Relaxed structures: AgCuAl

Films of AgCuAl with (100) faces were cut to different thicknesses. Each has the bulk's composition, and bare surfaces. The in-plane lattice was held at the bulk's, and all atoms relaxed.

The (100) surface of AgCuAl (I4mm), 4.7 Å film, relaxed in PBE:
9
Lattice="3.1563 0 0 0 8.9075 0 0 0 16.1563" pbc="T T F"
Ag 1.578 4.408 6.398
Al 1.578 1.674 6.506
Cu 1.578 7.273 6.789
Ag 0 0.116 8.078
Cu 0 2.98 8.078
Al 0 5.823 8.078
Cu 1.578 7.273 9.367
Al 1.578 1.674 9.651
Ag 1.578 4.408 9.759

The (100) surface of AgCuAl (I4mm), 7.9 Å film, relaxed in PBE:
15
Lattice="3.1563 0 0 0 8.9075 0 0 0 19.3127" pbc="T T F"
Ag 1.578 4.444 6.445
Al 1.578 1.542 6.594
Cu 1.578 7.369 6.637
Cu 0 2.912 8.01
Al 0 5.994 7.984
Ag 0 0.006 8.134
Al 1.578 1.694 9.656
Ag 1.578 4.457 9.656
Cu 1.578 7.213 9.656
Ag 0 0.006 11.179
Cu 0 2.912 11.303
Al 0 5.994 11.328
Al 1.578 1.542 12.719
Cu 1.578 7.369 12.676
Ag 1.578 4.444 12.868

The (100) surface of AgCuAl (I4mm), 11.0 Å film, relaxed in PBE:
21
Lattice="3.1563 0 0 0 8.9075 0 0 0 22.469" pbc="T T F"
Al 1.578 1.667 6.529
Ag 1.578 4.422 6.457
Cu 1.578 7.237 6.679
Ag 0 0.041 7.957
Cu 0 2.936 8.101
Al 0 5.94 8.058
Al 1.578 1.586 9.614
Cu 1.578 7.334 9.569
Ag 1.578 4.465 9.737
Cu 0 2.783 11.235
Al 0 6.145 11.235
Ag 0 8.893 11.235
Ag 1.578 4.465 12.732
Al 1.578 1.586 12.855
Cu 1.578 7.334 12.9
Cu 0 2.936 14.368
Al 0 5.94 14.411
Ag 0 0.041 14.512
Cu 1.578 7.237 15.79
Al 1.578 1.667 15.94
Ag 1.578 4.422 16.012

The (100) surface of AgCuAl (I4mm), 14.2 Å film, relaxed in PBE:
27
Lattice="3.1563 0 0 0 8.9075 0 0 0 25.6253" pbc="T T F"
Ag 1.578 4.422 6.349
Al 1.578 1.655 6.553
Cu 1.578 7.243 6.723
Ag 0 0.065 8
Cu 0 3.001 8.043
Al 0 5.853 8.018
Cu 1.578 7.246 9.511
Al 1.578 1.689 9.63
Ag 1.578 4.439 9.78
Ag 0 8.882 11.082
Al 0 6.139 11.242
Cu 0 2.797 11.378
Al 1.578 1.427 12.813
Ag 1.578 4.531 12.813
Cu 1.578 7.435 12.813
Cu 0 2.797 14.247
Al 0 6.139 14.384
Ag 0 8.882 14.543
Ag 1.578 4.439 15.845
Al 1.578 1.689 15.996
Cu 1.578 7.246 16.114
Ag 0 0.065 17.625
Cu 0 3.001 17.582
Al 0 5.853 17.607
Cu 1.578 7.243 18.902
Al 1.578 1.655 19.072
Ag 1.578 4.422 19.276
